Relaxed structures: Ta5Ge3

One point defect at a time was put into Ta5Ge3: Ta vacancy (11-fold site); Ta vacancy (4-fold site). The perfect cell has 32 atoms. Its lattice was held, and the atoms relaxed.

Ta5Ge3 (Fmmm), relaxed in r2SCAN (VASP):
{"group": "Fmmm", "cell": {"a": 9.377, "b": 9.377, "c": 12.032}, "sites": [["Ge", "8f", 0.25, 0.25, 0.25], ["Ge", "8g", 0.1359, 0, 0.5], ["Ge", "8h", 0, 0.136, 0], ["Ta", "8e", 0.25, 0.25, 0], ["Ta", "16m", 0, 0.161, 0.3461], ["Ta", "16n", 0.1608, 0, 0.1537]]}

Ta5Ge3 (Fmmm), relaxed in PBEsol (GPAW):
{"group": "Fmmm", "cell": {"a": 9.342, "b": 9.342, "c": 11.98}, "sites": [["Ge", "8f", 0.25, 0.25, 0.25], ["Ge", "8g", 0.1364, 0, 0.5], ["Ge", "8h", 0, 0.1364, 0], ["Ta", "8e", 0.25, 0.25, 0], ["Ta", "16m", 0, 0.1607, 0.3459], ["Ta", "16n", 0.1604, 0, 0.1539]]}

A neutral Ta vacancy (11-fold site) in Ta5Ge3 (Fmmm), 32-atom cell, relaxed in r2SCAN (VASP):
31
Lattice="-3.3153 3.3153 -6.016 3.3153 -3.3153 -6.016 -6.6306 -6.6306 0" pbc="T T T"
Ta -3.308 -3.276 -11.973
Ta -0.039 -0.007 -11.973
Ta -4.413 -5.533 -10.225
Ta -2.255 -1.06 -10.173
Ge -3.303 -3.317 -9.033
Ge 0.001 -0.013 -9.033
Ta -5.541 -4.405 -7.873
Ta -4.367 -1.065 -7.862
Ta -2.25 1.052 -7.862
Ta -4.406 -7.684 -7.85
Ta -2.262 -5.54 -7.85
Ta -1.078 -2.237 -7.846
Ge -2.294 -7.652 -6.261
Ge -7.553 -4.145 -6.111
Ge -5.8 -2.393 -6.111
Ta -6.641 -6.613 -5.982
Ge -4.197 -5.749 -5.968
Ge -0.914 -4.2 -5.996
Ta -3.333 -3.305 -5.982
Ge 0.885 -2.401 -5.996
Ge -2.417 -0.899 -6.011
Ge -4.213 0.898 -5.997
Ta -4.358 -7.72 -4.173
Ta -2.226 -5.588 -4.173
Ta -5.613 -4.333 -4.161
Ta -1.095 -2.22 -4.156
Ta -4.37 -1.101 -4.171
Ta -2.215 1.055 -4.171
Ge -6.526 -6.591 -2.931
Ge -3.355 -3.42 -2.931
Ta -2.253 -1.062 -1.854

A neutral Ta vacancy (11-fold site) in Ta5Ge3 (Fmmm), 32-atom cell, relaxed in PBEsol (GPAW):
31
Lattice="-3.303 3.303 -5.9898 3.303 -3.303 -5.9898 -6.606 -6.606 0" pbc="T T T"
Ta -3.295 -3.26 -11.919
Ta -0.043 -0.008 -11.919
Ta -4.4 -5.509 -10.179
Ta -2.249 -1.054 -10.127
Ge -3.29 -3.304 -8.992
Ge 0.001 -0.013 -8.992
Ta -4.393 -7.65 -7.815
Ta -2.259 -5.516 -7.815
Ta -5.519 -4.39 -7.836
Ta -1.073 -2.23 -7.816
Ta -4.345 -1.057 -7.834
Ta -2.246 1.042 -7.834
Ge -2.268 -7.641 -6.261
Ge -7.532 -4.131 -6.088
Ge -5.778 -2.377 -6.088
Ta -6.616 -6.585 -5.952
Ge -0.917 -4.184 -5.969
Ta -3.324 -3.293 -5.952
Ge 0.881 -2.386 -5.969
Ge -2.403 -0.9 -5.983
Ge -4.199 0.896 -5.97
Ge -4.18 -5.729 -5.939
Ta -4.335 -7.693 -4.156
Ta -2.216 -5.574 -4.156
Ta -4.353 -1.098 -4.151
Ta -2.205 1.05 -4.151
Ta -5.597 -4.312 -4.145
Ta -1.089 -2.214 -4.131
Ge -6.499 -6.566 -2.909
Ge -3.343 -3.41 -2.909
Ta -2.248 -1.055 -1.846

A neutral Ta vacancy (4-fold site) in Ta5Ge3 (Fmmm), 32-atom cell, relaxed in r2SCAN (VASP):
{"group": "C2/m", "cell": {"a": 9.377, "b": 12.032, "c": 9.377, "beta": 90.0}, "sites": [["Ge", "4g", 0, 0.2484, 0], ["Ge", "4h", 0, 0.2449, 0.5], ["Ge", "4i", 0.1002, 0.5, 0.2273], ["Ge", "4i", 0.1212, 0, 0.75], ["Ge", "4i", 0.2259, 0.5, 0.898], ["Ge", "4i", 0.2486, 0.5, 0.6191], ["Ta", "2a", 0, 0, 0], ["Ta", "2c", 0, 0, 0.5], ["Ta", "2d", 0, 0.5, 0.5], ["Ta", "8j", 0.0882, 0.1487, 0.2474], ["Ta", "8j", 0.0895, 0.3411, 0.7456], ["Ta", "8j", 0.2465, 0.3484, 0.4117], ["Ta", "8j", 0.2475, 0.1562, 0.9106]]}

A neutral Ta vacancy (4-fold site) in Ta5Ge3 (Fmmm), 32-atom cell, relaxed in PBEsol (GPAW):
{"group": "C2/m", "cell": {"a": 9.342, "b": 11.98, "c": 9.342, "beta": 90.0}, "sites": [["Ge", "4g", 0, 0.2489, 0], ["Ge", "4h", 0, 0.2443, 0.5], ["Ge", "4i", 0.099, 0.5, 0.2261], ["Ge", "4i", 0.1209, 0, 0.7499], ["Ge", "4i", 0.2248, 0.5, 0.8992], ["Ge", "4i", 0.2486, 0.5, 0.6187], ["Ta", "2a", 0, 0, 0], ["Ta", "2c", 0, 0, 0.5], ["Ta", "2d", 0, 0.5, 0.5], ["Ta", "8j", 0.0887, 0.1488, 0.2468], ["Ta", "8j", 0.0902, 0.3407, 0.7454], ["Ta", "8j", 0.2459, 0.3485, 0.4114], ["Ta", "8j", 0.2472, 0.1568, 0.9097]]}
